Relaxed structures: YSc2In2N5

In YSc2In2N5, a fraction x of the In atoms was replaced by Al. Every composition used one cell of 10 atoms with 2 of these sites, and the atoms and the lattice relaxed.

YSc2AlInN5 (Cm), relaxed in PBEsol:
{"group": "Cm", "cell": {"a": 10.586, "b": 3.204, "c": 7.817, "beta": 119.11}, "sites": [["Al", "2a", 0.2918, 0.5, 0.186], ["In", "2a", 0.0972, 0.5, 0.3964], ["N", "2a", 0.1078, 0.5, 0.9157], ["N", "2a", 0.2065, 0, 0.2776], ["N", "2a", 0.3019, 0.5, 0.7182], ["N", "2a", 0.3914, 0, 0.1001], ["N", "2a", 0.4973, 0.5, 0.4878], ["Sc", "2a", 0.0017, 0, 0.0088], ["Sc", "2a", 0.2056, 0, 0.8146], ["Y", "2a", 0.3988, 0, 0.5947]]}

YSc2Al2N5 (Cm), unstable to distortion according to a learned potential, relaxed in r2SCAN:
{"group": "Cm", "cell": {"a": 10.393, "b": 3.133, "c": 7.715, "beta": 119.5}, "sites": [["Al", "2a", 0.1989, 0, 0.808], ["Al", "2a", 0.4103, 0, 0.61], ["N", "2a", 0.1015, 0.5, 0.8847], ["N", "2a", 0.2075, 0, 0.2972], ["N", "2a", 0.3068, 0.5, 0.7065], ["N", "2a", 0.3885, 0, 0.0786], ["N", "2a", 0.4965, 0.5, 0.5283], ["Sc", "2a", 0.2937, 0.5, 0.1902], ["Sc", "2a", 0.4941, 0.5, 0.9858], ["Y", "2a", 0.1022, 0.5, 0.4105]]}

YSc2Al2N5 (Cm), unstable to distortion according to a learned potential, relaxed in PBEsol:
{"group": "Cm", "cell": {"a": 10.343, "b": 3.119, "c": 7.664, "beta": 119.31}, "sites": [["Al", "2a", 0.2005, 0, 0.8074], ["Al", "2a", 0.408, 0, 0.6084], ["N", "2a", 0.1017, 0.5, 0.886], ["N", "2a", 0.2072, 0, 0.2972], ["N", "2a", 0.306, 0.5, 0.7075], ["N", "2a", 0.39, 0, 0.0804], ["N", "2a", 0.4953, 0.5, 0.5264], ["Sc", "2a", 0.2942, 0.5, 0.1898], ["Sc", "2a", 0.4961, 0.5, 0.9871], ["Y", "2a", 0.101, 0.5, 0.4099]]}
